Relaxed structures: WMo3

In WMo3, one Mo atom in 24 (next to 8 Mo) was replaced by Mn, Fe or Re. All runs used one cell of 32 atoms, in which the atoms and the lattice relaxed.

WMo3 (Fm-3m), relaxed in r2SCAN+rVV10:
{"group": "Fm-3m", "cell": {"a": 6.295}, "sites": [["Mo", "4b", 0, 0, 0.5], ["Mo", "8c", 0.25, 0.25, 0.25], ["W", "4a", 0, 0, 0]]}

WMo3 (Fm-3m), relaxed in PBE0:
{"group": "Fm-3m", "cell": {"a": 6.283}, "sites": [["Mo", "4b", 0, 0, 0.5], ["Mo", "8c", 0.25, 0.25, 0.25], ["W", "4a", 0, 0, 0]]}

WMo3 (Fm-3m), relaxed in HSE06:
{"group": "Fm-3m", "cell": {"a": 6.28}, "sites": [["Mo", "4b", 0, 0, 0.5], ["Mo", "8c", 0.25, 0.25, 0.25], ["W", "4a", 0, 0, 0]]}

Mn substituting for Mo (next to 8 Mo) in WMo3 (Fm-3m), 1 in 24, spin-polarized, relaxed in r2SCAN (doubtful: the k-mesh, or the interpolation on it, may be too coarse):
{"group": "Fm-3m", "cell": {"a": 12.6}, "sites": [["Mn", "4b", 0, 0, 0.5], ["Mo", "4a", 0, 0, 0], ["Mo", "24d", 0, 0.25, 0.25], ["Mo", "32f", 0.1247, 0.1247, 0.1247], ["Mo", "32f", 0.1256, 0.1256, 0.3744], ["W", "8c", 0.25, 0.25, 0.25], ["W", "24e", 0, 0, 0.2521]]}

Mn substituting for Mo (next to 8 Mo) in WMo3 (Fm-3m), 1 in 24, spin-polarized, relaxed in PBEsol (doubtful: the k-mesh, or the interpolation on it, may be too coarse):
{"group": "Fm-3m", "cell": {"a": 12.515}, "sites": [["Mn", "4b", 0, 0, 0.5], ["Mo", "4a", 0, 0, 0], ["Mo", "24d", 0, 0.25, 0.25], ["Mo", "32f", 0.1249, 0.1249, 0.1249], ["Mo", "32f", 0.1251, 0.1251, 0.3749], ["W", "8c", 0.25, 0.25, 0.25], ["W", "24e", 0, 0, 0.2521]]}

Mn substituting for Mo (next to 8 Mo) in WMo3 (Fm-3m), 1 in 24, spin-polarized, relaxed in r2SCAN+rVV10 (doubtful: the k-mesh, or the interpolation on it, may be too coarse):
{"group": "Fm-3m", "cell": {"a": 12.57}, "sites": [["Mn", "4b", 0, 0, 0.5], ["Mo", "4a", 0, 0, 0], ["Mo", "24d", 0, 0.25, 0.25], ["Mo", "32f", 0.1247, 0.1247, 0.1247], ["Mo", "32f", 0.1256, 0.1256, 0.3744], ["W", "8c", 0.25, 0.25, 0.25], ["W", "24e", 0, 0, 0.2522]]}

Fe substituting for Mo (next to 8 Mo) in WMo3 (Fm-3m), 1 in 24, spin-polarized, relaxed in r2SCAN (doubtful: the k-mesh, or the interpolation on it, may be too coarse):
{"group": "Fm-3m", "cell": {"a": 12.594}, "sites": [["Fe", "4b", 0, 0, 0.5], ["Mo", "4a", 0, 0, 0], ["Mo", "24d", 0, 0.25, 0.25], ["Mo", "32f", 0.1247, 0.1247, 0.1247], ["Mo", "32f", 0.1252, 0.1252, 0.3748], ["W", "8c", 0.25, 0.25, 0.25], ["W", "24e", 0, 0, 0.2519]]}

Fe substituting for Mo (next to 8 Mo) in WMo3 (Fm-3m), 1 in 24, spin-polarized, relaxed in PBEsol (doubtful: the k-mesh, or the interpolation on it, may be too coarse):
{"group": "Fm-3m", "cell": {"a": 12.513}, "sites": [["Fe", "4b", 0, 0, 0.5], ["Mo", "4a", 0, 0, 0], ["Mo", "24d", 0, 0.25, 0.25], ["Mo", "32f", 0.1248, 0.1248, 0.1248], ["Mo", "32f", 0.1249, 0.1249, 0.3751], ["W", "8c", 0.25, 0.25, 0.25], ["W", "24e", 0, 0, 0.2519]]}

Fe substituting for Mo (next to 8 Mo) in WMo3 (Fm-3m), 1 in 24, spin-polarized, relaxed in r2SCAN+rVV10 (doubtful: the k-mesh, or the interpolation on it, may be too coarse):
{"group": "Fm-3m", "cell": {"a": 12.564}, "sites": [["Fe", "4b", 0, 0, 0.5], ["Mo", "4a", 0, 0, 0], ["Mo", "24d", 0, 0.25, 0.25], ["Mo", "32f", 0.1247, 0.1247, 0.1247], ["Mo", "32f", 0.1251, 0.1251, 0.3749], ["W", "8c", 0.25, 0.25, 0.25], ["W", "24e", 0, 0, 0.252]]}

Re substituting for Mo (next to 8 Mo) in WMo3 (Fm-3m), 1 in 24, relaxed in r2SCAN (doubtful: the k-mesh, or the interpolation on it, may be too coarse):
{"group": "Fm-3m", "cell": {"a": 12.618}, "sites": [["Mo", "4a", 0, 0, 0], ["Mo", "24d", 0, 0.25, 0.25], ["Mo", "32f", 0.1247, 0.1247, 0.3753], ["Mo", "32f", 0.1251, 0.1251, 0.1251], ["Re", "4b", 0, 0, 0.5], ["W", "8c", 0.25, 0.25, 0.25], ["W", "24e", 0, 0, 0.2505]]}

Re substituting for Mo (next to 8 Mo) in WMo3 (Fm-3m), 1 in 24, relaxed in PBEsol (doubtful: the k-mesh, or the interpolation on it, may be too coarse):
{"group": "Fm-3m", "cell": {"a": 12.538}, "sites": [["Mo", "4a", 0, 0, 0], ["Mo", "24d", 0, 0.25, 0.25], ["Mo", "32f", 0.1249, 0.1249, 0.3751], ["Mo", "32f", 0.1252, 0.1252, 0.1252], ["Re", "4b", 0, 0, 0.5], ["W", "8c", 0.25, 0.25, 0.25], ["W", "24e", 0, 0, 0.2504]]}

Re substituting for Mo (next to 8 Mo) in WMo3 (Fm-3m), 1 in 24, relaxed in r2SCAN+rVV10 (doubtful: the k-mesh, or the interpolation on it, may be too coarse):
{"group": "Fm-3m", "cell": {"a": 12.59}, "sites": [["Mo", "4a", 0, 0, 0], ["Mo", "24d", 0, 0.25, 0.25], ["Mo", "32f", 0.1248, 0.1248, 0.3752], ["Mo", "32f", 0.1251, 0.1251, 0.1251], ["Re", "4b", 0, 0, 0.5], ["W", "8c", 0.25, 0.25, 0.25], ["W", "24e", 0, 0, 0.2505]]}
